Computed properties of Cr2InB (P63/mmc)

This crystal was modelled from Cr2AlC (P63/mmc) by replacing C by B, then replacing Al by In.

Method
r2SCAN: meta-GGA DFT (our DFT code), gave the structure
HSE06: hybrid DFT (our DFT code), relaxed for itself
PBEsol: plane-wave DFT (our DFT code), relaxed for itself

Computing times, on virtual CPUs of a shared AMD EPYC server
Method | k-points | One run
r2SCAN (our DFT code) | 15×15×3 | 69 s on 1 CPU
r2SCAN (VASP) | 15×15×3 | not given
PBEsol (our DFT code) | 15×15×3 | 45 s on 1 CPU
mBEEF (VASP) | 15×15×3 | not given
r2SCAN (our DFT code, second run) | 15×15×3 | 86 s on 2 CPUs
HSE06 (our DFT code) | 12×12×3 | 45 s on 12 CPUs
PBEsol+DMFT (w2dynamics) | 18×18×4 | not given
One run is the wall time to compute the 8-atom cell from scratch, at fixed geometry with those k-points, plus any analysis of its bands, orbitals and charges, which differs between methods. DMFT's k-points and times are for primitive cells, which can have fewer atoms, and one run covers its bands and all the iterations of its loop.

r2SCAN tends to overstate a metal's moments. HSE06 tends to make a metal's bands too wide and its moments too large, so a GGA is often nearer to measurement. Bulk Cr2InB was computed with parallel spins. At its relaxed geometry under PBEsol, the lower of two antiparallel starts ends within 15 meV per magnetic atom, so the true order is left open. That test may not hold for r2SCAN, which finds much larger moments.

Structure
data_Cr2InB
_symmetry_space_group_name_H-M 'P63/mmc'
_symmetry_Int_Tables_number 194
_cell_length_a 3.034
_cell_length_b 3.034
_cell_length_c 13.362
_cell_angle_alpha 90
_cell_angle_beta 90
_cell_angle_gamma 120
loop_
_atom_site_label
_atom_site_fract_x
_atom_site_fract_y
_atom_site_fract_z
B1 0 0 0
In1 0.3333 0.6667 0.25
Cr1 0.6667 0.3333 0.0792

Properties
Formation energy (eV/atom): r2SCAN gives 0.165, PBEsol gives 0.061
Spin moment per atom (μB): r2SCAN gives 0.70, HSE06 gives 1.20, PBEsol gives 0.16
Volume per atom (Å³): r2SCAN gives 13.32, PBEsol gives 12.59
Bulk modulus (GPa): PBEsol gives 164

It has no band gap in r2SCAN, and the states at the Fermi level are mainly Cr d. It has none in HSE06 either. The machine-learned potential PET-OMat-S disagrees on the bulk modulus, giving 122 GPa. Dynamical mean-field theory (PBEsol+DMFT in w2dynamics; U = 4.5 eV and J = 0.7 eV on Cr d) describes the paramagnet at 600 K. Such results depend on U and J. The paramagnet is a Fermi liquid. It has a mass enhancement of 1.6 and no large unscreened d moment.

Stability
At 0 K, r2SCAN finds no imaginary vibration at the zone centre. In r2SCAN it is unstable against its elements.